Relaxed structures: Cu2CdSnTe4

In Cu2CdSnTe4, every Te atom was replaced by S or Se. Each began in the structure of Cu2CdSnTe4, and the atoms and the lattice relaxed within its symmetry.

Cu2CdSnTe4 (I-42m), relaxed in LDA (GPAW):
{"group": "I-42m", "cell": {"a": 6.108, "c": 12.131}, "sites": [["Cd", "2a", 0, 0, 0], ["Cu", "4d", 0, 0.5, 0.25], ["Sn", "2b", 0, 0, 0.5], ["Te", "8i", 0.2496, 0.2496, 0.1431]]}

Cu2CdSnSe4 (I-42m), relaxed in PBEsol (VASP):
{"group": "I-42m", "cell": {"a": 5.813, "c": 11.404}, "sites": [["Cd", "2a", 0, 0, 0], ["Cu", "4d", 0, 0.5, 0.25], ["Se", "8i", 0.2458, 0.2458, 0.6422], ["Sn", "2b", 0, 0, 0.5]]}
